Crystal record: Ge2SO3 (P21)

This crystal was modelled from GeO2 (P41212) by replacing 25% of the O by S in an ordered pattern.

Method
Structure relaxed by r2SCAN in a DFT program. Relaxed separately: the hybrid HSE06, PBEsol and the machine-learned potential SevenNet-0.

Computing times, on virtual CPUs of a shared AMD EPYC server
Method | k-points | One run
r2SCAN | 5×5×3 | 79 s on 1 CPU
PBEsol | 5×5×3 | 50 s on 1 CPU
r2SCAN+rVV10 | 5×5×3 | 53 s on 1 CPU
HSE06 | 3×3×2 | 91 s on 1 CPU
SevenNet-0 | n/a | under 1 s on 1 CPU
One run is the wall time to compute the 12-atom cell from scratch, at fixed geometry with those k-points, plus any analysis of its bands, orbitals and charges, which differs between methods. Semilocal runs correct the energies, forces and stresses of HSE06 for a coarse k-mesh, and a single run's time leaves them out.

The formation energy's elemental references include the S8 molecule. The HSE06 k-mesh is coarse, which can put its gap about 0.05 eV off.

Properties
Property | r2SCAN | HSE06 | PBEsol | SevenNet-0
Band gap (eV) | 3.25 | 4.19 | 2.54 | n/a
Formation energy (eV/atom) | −1.365 | −1.302 | −1.279 | −1.262
Volume per atom (Å³) | 17.29 | 17.93 | 17.24 | 18.13
Mean static permittivity | 6.4 | n/a | 7.0 | n/a
Bulk modulus (GPa) | n/a | 23 | 23 | 22
Harmonic-mean electron mass (m_e) | 0.448 | 0.450 | 0.434 | n/a

In r2SCAN the gap is direct; the valence edge is mainly S p and O p.

Stability
At 0 K, r2SCAN finds no imaginary vibration at the zone centre. Its r2SCAN energy of mixing from GeO2 and GeS2 in the P41212 structure is +34 meV/atom.

Structure
{"space_group": "P21 (No. 4)", "abc_angstrom": [5.026, 7.32, 5.64], "angles": [90, 90.69, 90], "sites": [["S", "2a", 0.7718, 0.0023, 0.1734], ["O", "2a", 0.3383, 0.6869, 0.3246], ["O", "2a", 0.2646, 0.2893, 0.3525], ["O", "2a", 0.162, 0.0381, 0.7326], ["Ge", "2a", 0.1757, 0.4925, 0.2116], ["Ge", "2a", 0.3226, 0.2409, 0.6552]]}

Ge has 3 O at 1.74 to 1.76 and 1 S at 2.19 to 2.20 Å.